Relaxed structures: Al2GeSiO7

Films of Al2GeSiO7 with (010) faces were cut to different thicknesses. Each has the bulk's composition, and bare surfaces. Indices refer to the conventional cell of the ordered crystal (Cm). The in-plane lattice was held at the bulk's, and all atoms relaxed.

The (010) surface of Al2GeSiO7 (Cm), 3.9 Å film, relaxed in r2SCAN:
11
Lattice="4.916 -0.0106 0 -2.1346 5.9795 0 0 0 15.9903" pbc="T T F"
O -0.846 4.65 6.554
O 3.558 1.342 6.676
Al 4.905 0.012 6.78
O 1.144 0.689 7.995
Si 2.562 1.649 7.995
O 1.527 2.966 7.995
Ge 0.185 4.265 7.995
O 1.697 5.262 7.995
Al 4.905 0.012 9.211
O 3.558 1.342 9.314
O -0.846 4.65 9.436

The (010) surface of Al2GeSiO7 (Cm), 7.8 Å film, relaxed in r2SCAN:
22
Lattice="4.916 -0.0106 0 -2.1346 5.9795 0 0 0 19.9077" pbc="T T F"
O -0.863 4.787 6.533
O 3.438 1.106 6.581
Al 4.868 0.042 6.964
O 1.347 2.941 7.135
Si 2.378 1.738 7.686
Ge 0.334 4.293 7.733
O 1.122 0.708 8.152
O 1.818 5.214 8.257
O 3.237 2.016 8.995
O -0.543 4.297 9.325
Al -1.839 5.687 9.592
Al -0.771 2.697 10.315
O 0.524 1.307 10.582
O 2.17 5.006 10.913
O 2.885 2.224 11.65
O 0.055 3.697 11.755
Ge 1.402 1.303 12.175
Si 1.31 4.728 12.222
O 0.28 5.931 12.772
Al 3.8 3.032 12.944
O 2.371 4.096 13.327
O 0.205 1.797 13.374

The (010) surface of Al2GeSiO7 (Cm), 11.8 Å film, relaxed in r2SCAN:
33
Lattice="4.916 -0.0106 0 -2.1346 5.9795 0 0 0 23.8251" pbc="T T F"
O -0.841 4.815 6.51
O 3.497 1.252 6.663
Al -0.024 0.114 6.929
O 1.328 2.934 7.126
Si 2.368 1.784 7.745
Ge 0.35 4.301 7.714
O 1.153 0.689 8.137
O 1.826 5.247 8.169
O 3.036 2.075 9.159
O -0.488 4.275 9.331
Al -1.808 5.654 9.524
Al -0.879 2.759 10.413
O 0.359 1.302 10.486
O 2.193 4.692 10.644
Ge 1.43 1.453 11.913
O 2.963 2.365 11.913
O 0.28 3.343 11.913
Si 1.233 4.731 11.913
O 0.033 5.826 11.913
O 2.193 4.692 13.181
O 0.359 1.302 13.339
Al -0.879 2.759 13.412
Al -1.808 5.654 14.301
O -0.488 4.275 14.494
O 3.036 2.075 14.666
O 1.153 0.689 15.688
O 1.826 5.247 15.656
Si 2.368 1.784 16.08
Ge 0.35 4.301 16.111
O 1.328 2.934 16.699
Al -0.024 0.114 16.896
O 3.497 1.252 17.162
O -0.841 4.815 17.315
